Relaxed structures: Ti4CS

Films of Ti4CS with (100) faces were cut to different thicknesses. Each has the bulk's composition, and bare surfaces. The in-plane lattice was held at the bulk's, and all atoms relaxed.

The (100) surface of Ti4CS (I-4m2), 4.5 Å film, relaxed in PBE (GPAW):
12
Lattice="4.4643 0 0 0 9.3113 0 0 0 15.2319" pbc="T T F"
S 2.232 4.733 5.859
C 0 2.211 6.513
Ti 0 4.317 6.623
Ti 2.232 7.117 6.665
Ti 2.232 2.387 6.76
Ti 0 0.186 6.86
Ti 2.232 4.841 8.372
Ti 0 7.042 8.472
Ti 0 2.462 8.567
Ti 2.232 8.972 8.609
C 2.232 6.867 8.719
S 0 0.077 9.373

The (100) surface of Ti4CS (I-4m2), 6.7 Å film, relaxed in PBE (GPAW):
18
Lattice="4.4643 0 0 0 9.3113 0 0 0 17.4639" pbc="T T F"
S 2.232 4.708 6.127
Ti 0 0.329 6.512
C 0 2.31 6.573
Ti 2.232 6.987 6.763
Ti 2.232 2.384 6.889
Ti 0 4.396 6.921
Ti 0 2.285 8.732
Ti 2.232 4.751 8.732
Ti 0 6.929 8.732
C 2.232 6.927 8.732
Ti 2.232 9.098 8.732
S 0 9.255 8.732
Ti 0 4.396 10.543
Ti 2.232 2.384 10.574
Ti 2.232 6.987 10.701
C 0 2.31 10.891
Ti 0 0.329 10.952
S 2.232 4.708 11.337

The (100) surface of Ti4CS (I-4m2), 8.9 Å film, relaxed in PBE (GPAW):
24
Lattice="4.4643 0 0 0 9.3113 0 0 0 19.6958" pbc="T T F"
S 2.232 4.74 5.989
Ti 0 0.259 6.646
C 0 2.273 6.612
Ti 0 4.324 6.727
Ti 2.232 7.069 6.697
Ti 2.232 2.402 6.864
Ti 2.232 4.87 8.512
Ti 2.232 9.059 8.6
Ti 0 6.977 8.666
C 2.232 6.965 8.723
Ti 0 2.3 8.83
S 0 9.285 8.928
S 2.232 4.63 10.768
Ti 2.232 6.956 10.866
C 0 2.309 10.973
Ti 2.232 2.321 11.029
Ti 0 4.403 11.096
Ti 0 0.214 11.184
Ti 0 7.058 12.832
Ti 0 2.413 12.999
Ti 2.232 8.98 12.969
Ti 2.232 4.915 13.05
C 2.232 6.928 13.084
S 0 0.084 13.707
